Relaxed structures: Li3Ag3Sn2

One point defect at a time was put into strained Li3Ag3Sn2: Sn vacancy (site 1 of 2); Sn interstitial. The perfect cell has 32 atoms. Its lattice was held, and the atoms relaxed.

Li3Ag3Sn2 (Pmm2), under -1% of biaxial strain in the (001) plane (on the ordered crystal's own axes), relaxed in PBEsol:
{"group": "Pmm2", "cell": {"a": 4.649, "b": 5.908, "c": 5.01}, "sites": [["Ag", "1b", 0, 0.5, 0.6574], ["Ag", "2h", 0.5, 0.2467, 0.8443], ["Li", "1c", 0.5, 0, 0.326], ["Li", "2g", 0, 0.2515, 0.1656], ["Sn", "1a", 0, 0, 0.665], ["Sn", "1d", 0.5, 0.5, 0.3318]]}

A neutral Sn vacancy (site 1 of 2) in Li3Ag3Sn2 (Pmm2), under -1% of biaxial strain in the (001) plane (on the ordered crystal's own axes), 32-atom cell, relaxed in PBEsol:
{"group": "Imm2", "cell": {"a": 9.297, "b": 11.815, "c": 10.02}, "sites": [["Ag", "4d", 0, 0.2432, 0.8266], ["Ag", "4d", 0, 0.2491, 0.3261], ["Ag", "8e", 0.2484, 0.3767, 0.9235], ["Ag", "8e", 0.2487, 0.3778, 0.4243], ["Li", "4c", 0.2423, 0, 0.6753], ["Li", "4c", 0.249, 0.5, 0.666], ["Li", "4d", 0, 0.1228, 0.0735], ["Li", "4d", 0, 0.137, 0.5737], ["Li", "4d", 0, 0.3752, 0.0822], ["Li", "4d", 0, 0.3777, 0.5827], ["Sn", "2a", 0, 0, 0.3321], ["Sn", "2b", 0, 0.5, 0.3295], ["Sn", "2b", 0, 0.5, 0.8321], ["Sn", "8e", 0.2493, 0.2488, 0.6676]]}

A neutral Sn interstitial in Li3Ag3Sn2 (Pmm2), under -1% of biaxial strain in the (001) plane (on the ordered crystal's own axes), 32-atom cell, relaxed in PBEsol:
33
Lattice="-4.6487 -5.9077 -5.0102 4.6487 5.9077 -5.0102 4.6487 -5.9077 5.0102" pbc="T T T"
Sn -0.07 -0.211 -8.995
Li 2.139 0.264 -6.84
Sn 2.245 -2.713 -6.595
Li -0.07 -4.239 -5.982
Li -0.07 -1.1 -6.044
Li 4.578 -2.591 -4.354
Ag 2.236 -1.117 -4.375
Ag -2.452 -4.337 -4.334
Ag 2.311 -4.337 -4.334
Ag 2.242 1.681 -4.116
Ag -0.07 -2.732 -3.661
Sn -0.07 -5.659 -3.579
Sn 4.578 0.025 -3.308
Ag 4.578 3.05 -3.235
Ag 4.578 -4.09 -2.447
Sn 2.349 -2.664 -1.889
Sn 6.807 -2.664 -1.889
Li 2.369 -5.643 -1.829
Li 2.211 0.188 -1.693
Li 6.946 0.188 -1.693
Sn 2.263 -8.62 -1.585
Li -0.07 -1.45 -1.248
Li -0.07 -10.298 -1.109
Li -0.07 -6.843 -1.037
Sn -0.07 -4.177 -0.891
Li 4.578 -1.304 -0.925
Li 4.578 -3.72 -0.173
Ag 2.272 -7.024 0.635
Ag 2.387 -1.394 0.641
Ag 6.769 -1.394 0.641
Ag 2.266 -4.227 0.894
Sn 4.578 -5.741 1.555
Ag 4.578 -2.584 1.981
